Relaxed structures: HfTa2Ge2

Films of HfTa2Ge2 with (100) faces were cut to different thicknesses. Each has the bulk's composition, and bare surfaces. Indices refer to the conventional cell of the ordered crystal (P4/mbm). The in-plane lattice was held at the bulk's, and all atoms relaxed.

The (100) surface of HfTa2Ge2 (P4/mbm), 3.5 Å film, relaxed in r2SCAN:
5
Lattice="6.9526 0 0 0 3.533 0 0 0 15.3056" pbc="T T F"
Ge 2.438 0 6.354
Ta 4.459 1.767 6.894
Hf 0 0 7.653
Ta 2.493 1.767 8.411
Ge 4.515 0 8.951

The (100) surface of HfTa2Ge2 (P4/mbm), 3.5 Å film, relaxed in PBEsol:
5
Lattice="6.9305 0 0 0 3.501 0 0 0 15.3056" pbc="T T F"
Ge 2.508 0 6.351
Ta 4.508 1.75 6.926
Hf 0 0 7.653
Ta 2.422 1.75 8.38
Ge 4.423 0 8.955

The (100) surface of HfTa2Ge2 (P4/mbm), 6.9 Å film, relaxed in r2SCAN:
10
Lattice="6.9526 0 0 0 3.533 0 0 0 18.7708" pbc="T T F"
Ge 2.566 0 6.616
Ta 4.601 1.767 6.785
Hf 6.911 0 7.507
Ge 4.382 0 8.693
Ta 2.397 1.767 8.809
Ta 5.874 1.767 9.962
Ge 0.906 0 10.078
Hf 3.434 0 11.264
Ta 1.125 1.767 11.985
Ge 6.043 0 12.155

The (100) surface of HfTa2Ge2 (P4/mbm), 6.9 Å film, relaxed in PBEsol:
10
Lattice="6.9305 0 0 0 3.501 0 0 0 18.7708" pbc="T T F"
Ge 2.567 0 6.62
Ta 4.614 1.75 6.785
Hf 6.889 0 7.533
Ge 4.356 0 8.684
Ta 2.367 1.75 8.809
Ta 5.832 1.75 9.962
Ge 0.891 0 10.086
Hf 3.423 0 11.238
Ta 1.148 1.75 11.986
Ge 6.032 0 12.151

The (100) surface of HfTa2Ge2 (P4/mbm), 10.4 Å film, relaxed in r2SCAN:
15
Lattice="6.9526 0 0 0 3.533 0 0 0 22.2361" pbc="T T F"
Ge 2.597 0 6.602
Ta 4.705 1.767 6.735
Hf 0.021 0 7.538
Ge 4.413 0 8.594
Ta 2.401 1.767 8.825
Ta 5.81 1.767 9.994
Ge 0.907 0 10.152
Hf 3.476 0 11.118
Ge 6.045 0 12.084
Ta 1.142 1.767 12.242
Ta 4.551 1.767 13.411
Ge 2.539 0 13.642
Hf 6.931 0 14.698
Ta 2.248 1.767 15.501
Ge 4.356 0 15.634

The (100) surface of HfTa2Ge2 (P4/mbm), 10.4 Å film, relaxed in PBEsol:
15
Lattice="6.9305 0 0 0 3.501 0 0 0 22.2361" pbc="T T F"
Ge 2.603 0 6.612
Ta 4.721 1.75 6.746
Hf 0.028 0 7.566
Ge 4.399 0 8.603
Ta 2.391 1.75 8.835
Ta 5.792 1.75 9.996
Ge 0.908 0 10.158
Hf 3.465 0 11.118
Ge 6.023 0 12.079
Ta 1.138 1.75 12.241
Ta 4.539 1.75 13.402
Ge 2.531 0 13.633
Hf 6.902 0 14.67
Ta 2.21 1.75 15.49
Ge 4.328 0 15.624
